Crystal record: VMo2P3 (P-62m)

This crystal was derived from WMo2P3 (P-62m; itself made from MoP by substitution) by rearranging the Mo and W atoms into a pattern of space group P-62m, then replacing W by V.

How was it computed?
The geometry is from r2SCAN (VASP, 500 eV cutoff) under symmetry constraints. Values from PBEsol (VASP) and the machine-learned potential PET-OMat-S follow a separate relaxation.

Computing times, on virtual CPUs of a shared Intel Xeon server
Method | k-points | One run
r2SCAN (VASP) | 7×7×5 | not given
r2SCAN (GPAW) | 7×7×5 | 7.4 min on 8 CPUs
PBEsol (VASP) | 7×7×5 | not given
rSCAN (VASP) | 7×7×5 | not given
PET-OMat-S | n/a | under 1 s on 1 CPU
One run is the wall time to compute the 12-atom cell from scratch, at fixed geometry with those k-points, plus any analysis of its bands, orbitals and charges, which differs between methods.

The formation energy's elemental references include orthorhombic P. The density of states is a broadened average over interpolated bands, and can be 20% or more from the value at the Fermi level itself.

Where are the atoms?
The crystal is hexagonal, P-62m (No. 189), with a = 5.544 Å, c = 6.336 Å. Its sites are P 6i (0, 0.6622, 0.255); Mo 1a (0, 0, 0), 1b (0, 0, 1/2), 2c (1/3, 2/3, 0); V 2d (1/3, 2/3, 1/2).

What does the calculation predict?
Method | Formation energy (eV/atom) | Volume per atom (Å³) | Bulk modulus (GPa) | Density of states within 0.4 eV of E_F (states/eV per atom)
r2SCAN | −0.760 | 14.05 | n/a | 0.49
PBEsol | −0.814 | 13.75 | n/a | 0.49
PET-OMat-S | −0.727 | 14.09 | 195 | n/a

It has no band gap in r2SCAN, and the states at the Fermi level are mainly Mo d and V d.

What is known of its stability?
At 0 K, PET-OMat-S finds no imaginary vibration at the zone centre.